Relaxed structures: GeS2

A uniaxial stress strained GeS2 along [110]. Positive strain is tensile. The atoms and the rest of the lattice relaxed, so that the only stress is the imposed one.

GeS2 (I-42d), +1% uniaxial strain along [110], relaxed in PBE (VASP):
{"group": "Fdd2", "cell": {"a": 8.193, "b": 8.266, "c": 9.044}, "sites": [["Ge", "8a", 0, 0, 0.9997], ["S", "16b", 0.0133, 0.2646, 0.3752]]}

GeS2 (I-42d), +2% uniaxial strain along [110], relaxed in PBE (VASP):
{"group": "Fdd2", "cell": {"a": 8.2, "b": 8.348, "c": 8.996}, "sites": [["Ge", "8a", 0, 0, 0.9993], ["S", "16b", 0.0135, 0.2661, 0.3753]]}

GeS2 (I-42d), +3% uniaxial strain along [110], relaxed in PBE (VASP):
{"group": "Fdd2", "cell": {"a": 8.206, "b": 8.43, "c": 8.95}, "sites": [["Ge", "8a", 0, 0, 0.999], ["S", "16b", 0.0136, 0.2676, 0.3755]]}

GeS2 (I-42d), +3% uniaxial strain along [110], other dimensions held, relaxed in PBE (VASP):
{"group": "Fdd2", "cell": {"a": 8.184, "b": 8.43, "c": 9.095}, "sites": [["Ge", "8a", 0, 0, 0.999], ["S", "16b", 0.014, 0.2684, 0.3755]]}
